Relaxed structures: Y8AuGe5

One point defect at a time was put into Y8AuGe5: Au-on-Ge antisite (site 1 of 2); Y vacancy (next to 1 Au and 2 Ge); Y vacancy (next to 3 Ge). The perfect cell has 28 atoms. Its lattice was held, and the atoms relaxed.

Y8AuGe5 (I-4), relaxed in r2SCAN:
{"group": "I-4", "cell": {"a": 8.825, "c": 8.909}, "sites": [["Au", "2a", 0, 0, 0], ["Ge", "2d", 0, 0.5, 0.75], ["Ge", "8g", 0.1278, 0.2511, 0.3738], ["Y", "8g", 0.0658, 0.3176, 0.0586], ["Y", "8g", 0.0676, 0.1868, 0.6861]]}

Y8AuGe5 (I-4), relaxed in PBEsol:
{"group": "I-4", "cell": {"a": 8.725, "c": 8.794}, "sites": [["Au", "2a", 0, 0, 0], ["Ge", "2d", 0, 0.5, 0.75], ["Ge", "8g", 0.1271, 0.2502, 0.3728], ["Y", "8g", 0.0661, 0.3192, 0.0565], ["Y", "8g", 0.0699, 0.1854, 0.6868]]}

A neutral Au-on-Ge antisite (site 1 of 2) in Y8AuGe5 (I-4), 28-atom cell, relaxed in r2SCAN:
{"group": "P-4", "cell": {"a": 8.825, "c": 8.909}, "sites": [["Au", "1d", 0.5, 0.5, 0.5], ["Au", "2g", 0, 0.5, 0.2458], ["Ge", "1a", 0, 0, 0], ["Ge", "4h", 0.1287, 0.75, 0.6233], ["Ge", "4h", 0.2507, 0.3737, 0.8745], ["Y", "4h", 0.066, 0.8168, 0.3074], ["Y", "4h", 0.0664, 0.687, 0.9355], ["Y", "4h", 0.1823, 0.4301, 0.5608], ["Y", "4h", 0.3184, 0.4324, 0.1862]]}

A neutral Au-on-Ge antisite (site 1 of 2) in Y8AuGe5 (I-4), 28-atom cell, relaxed in PBEsol:
{"group": "P-4", "cell": {"a": 8.725, "c": 8.794}, "sites": [["Au", "1d", 0.5, 0.5, 0.5], ["Au", "2g", 0, 0.5, 0.2456], ["Ge", "1a", 0, 0, 0], ["Ge", "4h", 0.1282, 0.7498, 0.623], ["Ge", "4h", 0.25, 0.3746, 0.8748], ["Y", "4h", 0.067, 0.8188, 0.3058], ["Y", "4h", 0.0685, 0.6856, 0.9367], ["Y", "4h", 0.1803, 0.4286, 0.5595], ["Y", "4h", 0.32, 0.4316, 0.1882]]}

A neutral Y vacancy (next to 1 Au and 2 Ge) in Y8AuGe5 (I-4), 28-atom cell, relaxed in r2SCAN:
27
Lattice="0 8.8254 0 8.8254 0 0 0 0 -8.9091" pbc="T T T"
Y 8.233 2.932 -8.486
Y 0.57 6.142 -8.488
Ge 6.596 5.594 -7.776
Ge 2.215 3.409 -7.742
Y 3.806 6.22 -7.194
Y 5.013 2.82 -7.115
Ge 4.439 0.093 -6.791
Y 1.647 0.693 -6.094
Y 7.226 8.276 -6.109
Ge 7.778 2.302 -5.694
Ge 1.087 6.661 -5.701
Y 7.244 5.021 -4.979
Y 1.702 3.951 -4.941
Au 4.741 3.44 -4.037
Y 4.498 0.264 -3.685
Ge 1.961 1.383 -3.264
Ge 6.885 7.605 -3.284
Y 7.934 1.728 -2.901
Y 0.946 7.293 -2.937
Ge 8.822 4.508 -2.273
Y 6.035 5.158 -1.698
Y 2.731 3.871 -1.615
Ge 5.358 2.251 -1.319
Ge 3.442 6.758 -1.261
Y 2.776 0.643 -0.458
Y 6.045 8.354 -0.478
Au 8.818 0.131 -0.002

A neutral Y vacancy (next to 1 Au and 2 Ge) in Y8AuGe5 (I-4), 28-atom cell, relaxed in PBEsol:
27
Lattice="0 8.7247 0 8.7247 0 0 0 0 -8.7939" pbc="T T T"
Y 8.132 2.908 -8.421
Y 0.571 6.064 -8.408
Ge 6.526 5.529 -7.682
Ge 2.187 3.387 -7.634
Y 3.758 6.131 -7.081
Y 4.966 2.804 -7.004
Ge 4.39 0.09 -6.689
Y 1.631 0.735 -6.001
Y 7.158 8.176 -6.036
Ge 7.727 2.287 -5.652
Ge 1.068 6.619 -5.639
Y 1.704 3.94 -4.856
Y 7.145 4.959 -4.912
Au 4.72 3.305 -3.954
Y 4.397 0.138 -3.613
Ge 1.921 1.399 -3.179
Ge 6.828 7.51 -3.221
Y 7.785 1.711 -2.888
Y 0.954 7.242 -2.887
Ge 8.72 4.469 -2.285
Y 5.955 5.09 -1.687
Y 2.711 3.84 -1.594
Ge 5.271 2.214 -1.304
Ge 3.421 6.697 -1.256
Y 2.753 0.651 -0.41
Y 5.968 8.252 -0.448
Au 8.716 0.128 -0.078

A neutral Y vacancy (next to 3 Ge) in Y8AuGe5 (I-4), 28-atom cell, relaxed in r2SCAN:
27
Lattice="0 8.8254 0 8.8254 0 0 0 0 -8.9091" pbc="T T T"
Y 8.267 2.632 -8.828
Au 0.088 8.643 -8.696
Y 0.524 5.821 -8.443
Ge 2.176 3.269 -7.786
Ge 6.552 5.526 -7.785
Y 3.732 6.066 -7.254
Y 5.058 2.757 -7.143
Ge 4.421 8.795 -6.671
Y 1.687 0.66 -6.09
Y 7.157 8.179 -6.083
Ge 7.805 2.179 -5.77
Ge 1.036 6.663 -5.614
Y 7.182 4.947 -4.981
Y 1.521 3.82 -4.93
Au 4.388 4.378 -4.397
Y 3.722 7.286 -3.924
Y 5.438 1.603 -3.766
Ge 2.391 1.266 -3.34
Ge 6.475 7.559 -3.332
Y 0.457 7.515 -2.798
Ge 0.012 4.553 -2.319
Y 2.786 3.842 -1.665
Y 6.06 5.018 -1.652
Ge 3.198 6.676 -1.117
Ge 5.472 2.206 -0.986
Y 2.898 0.648 -0.516
Y 6.018 8.236 -0.506

A neutral Y vacancy (next to 3 Ge) in Y8AuGe5 (I-4), 28-atom cell, relaxed in PBEsol:
27
Lattice="0 8.7247 0 8.7247 0 0 0 0 -8.7939" pbc="T T T"
Au 0.11 8.51 -8.545
Y 0.498 5.708 -8.334
Ge 2.159 3.225 -7.684
Ge 6.449 5.454 -7.674
Y 3.655 5.99 -7.152
Y 5.021 2.74 -7.041
Ge 4.38 8.697 -6.577
Y 1.672 0.667 -6.013
Y 7.093 8.068 -6
Ge 7.745 2.156 -5.714
Ge 1.015 6.595 -5.541
Y 1.501 3.785 -4.868
Y 7.1 4.898 -4.897
Au 4.329 4.322 -4.347
Y 3.671 7.207 -3.887
Y 5.392 1.584 -3.737
Ge 2.352 1.263 -3.282
Ge 6.403 7.481 -3.275
Y 0.463 7.481 -2.741
Ge 0.003 4.513 -2.311
Y 2.762 3.791 -1.651
Y 5.959 4.982 -1.632
Ge 3.162 6.593 -1.109
Ge 5.388 2.193 -0.982
Y 2.869 0.636 -0.488
Y 5.964 8.151 -0.47
Y 8.188 2.561 -0.011
